Tetragonal Hf3ZrTi2Ni2 from first principles

This crystal was modelled from Hf2TiNi (P4/mmm) by replacing 25% of the Hf by Zr in an ordered pattern.

Method
VASP relaxed the cell in r2SCAN, with PBE PAW potentials (Ti_sv, Ni, Zr_sv, Hf_pv), a 450 eV cutoff, Gaussian smearing of 0.1 eV. A copy was also relaxed with PBEsol (Quantum ESPRESSO) and the machine-learned potential PET-OMat-S.

Computing times, on virtual CPUs of a shared Intel Xeon server
Method | k-points | One run
r2SCAN (VASP) | 9×9×9 | not given
r2SCAN (GPAW) | 9×9×9 | 44 min on 8 CPUs
PBEsol (Quantum ESPRESSO) | 9×9×9 | not given
MS1 (VASP) | 9×9×9 | not given
PET-OMat-S | n/a | under 1 s on 1 CPU
One run is the wall time to compute the 8-atom cell from scratch, at fixed geometry with those k-points, plus any analysis of its bands, orbitals and charges, which differs between methods.

The properties listed below are for a state with no moment on Ni. The density of states is a broadened average over interpolated bands, and can be 20% or more from the value at the Fermi level itself. The k-mesh alone can make changes of about 3% in the density of states, so its trend here is hardly resolved.

Structure
data_Hf3ZrTi2Ni2
_symmetry_space_group_name_H-M 'I4mm'
_symmetry_Int_Tables_number 107
_cell_length_a 4.428
_cell_length_b 4.428
_cell_length_c 14.438
_cell_angle_alpha 90
_cell_angle_beta 90
_cell_angle_gamma 90
loop_
_atom_site_label
_atom_site_fract_x
_atom_site_fract_y
_atom_site_fract_z
Ti1 0 0.5 0.4982
Ni1 0 0.5 0.2528
Zr1 0 0 0.1362
Hf1 0 0 0.6381
Hf2 0 0 0.362
Hf3 0 0 0.8617

Stability
At 0 K, PET-OMat-S finds a vibration that is very soft or unstable.

Properties
Property | r2SCAN | PBEsol | PET-OMat-S
Formation energy (eV/atom) | −0.179 | −0.201 | −0.203
Volume per atom (Å³) | 17.69 | 17.30 | 17.86
Bulk modulus (GPa) | n/a | n/a | 118
Density of states within 0.4 eV of E_F (states/eV per atom) | 1.05 | 1.06 | n/a

It has no band gap in r2SCAN.